Relaxed structures: TiCl3

Sheets with different numbers of (001) layers were taken from layered TiCl3, stacked as in the bulk. Each sheet stands free in vacuum, and its atoms and in-plane lattice relaxed.

TiCl3 (C2/c), spin-polarized, relaxed in r2SCAN+D3(BJ):
{"group": "C2/c", "cell": {"a": 5.948, "b": 10.382, "c": 11.761, "beta": 90.1}, "sites": [["Cl", "8f", 0.1583, 0.1651, 0.8619], ["Cl", "8f", 0.1698, 0.1633, 0.3725], ["Cl", "8f", 0.1699, 0.4931, 0.8725], ["Ti", "4e", 0, 0.0116, 0.25], ["Ti", "4e", 0, 0.3417, 0.75]]}

TiCl3 (C2/c), spin-polarized, relaxed in rVV10:
{"group": "C2/c", "cell": {"a": 5.994, "b": 10.465, "c": 11.671, "beta": 90.17}, "sites": [["Cl", "8f", 0.1593, 0.1654, 0.8644], ["Cl", "8f", 0.1691, 0.1637, 0.3744], ["Cl", "8f", 0.1693, 0.494, 0.8745], ["Ti", "4e", 0, 0.011, 0.25], ["Ti", "4e", 0, 0.3415, 0.75]]}

A sheet of TiCl3 (C2/c), 1 layer, spin-polarized, relaxed in r2SCAN+D3(BJ):
8
Lattice="6.1088 0 0 -3.0544 5.4469 0 0 0 15.9058" pbc="T T F"
Cl -0.883 1.802 6.553
Cl 1.915 3.746 6.574
Cl -1.139 5.304 6.574
Ti -0.009 0.036 7.953
Ti -0.009 3.567 7.953
Cl -1.933 3.746 9.331
Cl 1.121 5.304 9.331
Cl 0.865 1.802 9.352

A sheet of TiCl3 (C2/c), 1 layer, spin-polarized, relaxed in rVV10:
8
Lattice="6.044 0 0 -3.022 5.2041 0 0 0 15.9058" pbc="T T F"
Cl -0.965 1.721 6.488
Cl 1.969 3.509 6.557
Cl -1.053 5.138 6.557
Ti -0.009 0.057 7.953
Ti -0.009 3.385 7.953
Cl -1.987 3.509 9.348
Cl 1.035 5.138 9.348
Cl 0.947 1.721 9.418

A sheet of TiCl3 (C2/c), 2 layers, spin-polarized, relaxed in r2SCAN+D3(BJ):
16
Lattice="6.1218 -0.0073 0 -3.0672 5.3112 0 0 0 21.7416" pbc="T T F"
Cl -0.905 1.775 6.546
Cl -1.121 5.194 6.547
Cl 1.955 3.643 6.577
Ti -0.039 3.557 7.948
Ti 6.093 0.012 7.95
Cl 0.879 1.782 9.322
Cl -2.016 3.647 9.323
Cl 1.054 5.197 9.347
Cl 1.964 0.107 12.394
Cl 5.035 1.657 12.418
Cl 2.139 3.522 12.42
Ti 3.058 1.746 13.794
Ti 3.048 5.285 13.791
Cl 4.139 0.11 15.195
Cl 1.064 1.661 15.165
Cl 3.924 3.529 15.195

A sheet of TiCl3 (C2/c), 2 layers, spin-polarized, relaxed in rVV10:
16
Lattice="6.0328 0.0235 0 -2.996 5.1935 0 0 0 21.7416" pbc="T T F"
Cl -0.959 1.747 6.482
Cl -1.041 5.16 6.478
Cl 1.983 3.527 6.612
Ti 0.075 0.055 7.943
Ti -0.092 3.421 7.941
Cl 1.034 5.168 9.274
Cl 0.952 1.728 9.395
Cl -1.973 3.503 9.399
Cl 4.975 1.714 12.342
Cl 2.05 3.489 12.346
Cl 1.968 0.049 12.468
Ti 3.093 1.796 13.8
Ti 2.926 5.162 13.799
Cl 1.018 1.69 15.13
Cl 4.042 0.057 15.263
Cl 3.96 3.47 15.26
